Crystal record: Lu2C2O7 (C2/m)

Lu2C2O7 was modelled from Lu2Si2O7 (C2/m) by replacing Si by C.

How was it computed?
PBEsol: plane-wave DFT (our DFT code), gave the structure
HSE06@PBE: hybrid DFT (GPAW), at the PBEsol geometry
SevenNet-l3i5: machine-learned potential, relaxed for itself

Computing times, on virtual CPUs of a shared Intel Xeon (Granite Rapids) server
Method | k-points | One run
PBEsol (our DFT code) | 5×5×6 | 65 s on 1 CPU
HSE06@PBE (GPAW) | 3×3×3 | not given
SevenNet-l3i5 | n/a | 1.1 s on 1 CPU
One run is the wall time to compute the 11-atom cell from scratch, at fixed geometry with those k-points, plus any analysis of its bands, orbitals and charges, which differs between methods.

A machine-learned potential finds that this structure, once disturbed, distorts and gains at least 175 meV per atom. The HSE06@PBE k-mesh misses a band edge, which was reached by a step of 0.23 eV along the PBEsol bands. The formation energy's elemental references include diamond-cubic C.

What does the calculation predict?
Property | PBEsol | HSE06@PBE | SevenNet-l3i5
Band gap (eV) | 4.03 | 6.13 | n/a
Formation energy (eV/atom) | −2.204 | n/a | −2.217
Volume per atom (Å³) | 10.33 | n/a | 10.54
Harmonic-mean electron mass (m_e) | 0.920 | n/a | n/a
Highest TO phonon at Γ (cm⁻¹) | 1090 | n/a | 1111

In PBEsol the gap is indirect; the valence edge is mainly O p; the conduction edge is mainly Lu d.

What is known of its stability?
At 0 K, PBEsol finds it unstable against strain.

Where are the atoms?
data_Lu2C2O7
_symmetry_space_group_name_H-M 'C2/m'
_symmetry_Int_Tables_number 12
_cell_length_a 6.539
_cell_length_b 8.332
_cell_length_c 4.242
_cell_angle_alpha 90
_cell_angle_beta 100.41
_cell_angle_gamma 90
loop_
_atom_site_label
_atom_site_fract_x
_atom_site_fract_y
_atom_site_fract_z
O1 0.2351 0.1364 0.2425
O2 0 0 0.5
O3 0.6448 0 0.3039
C1 0.2158 0 0.4199
Lu1 0 0.2993 0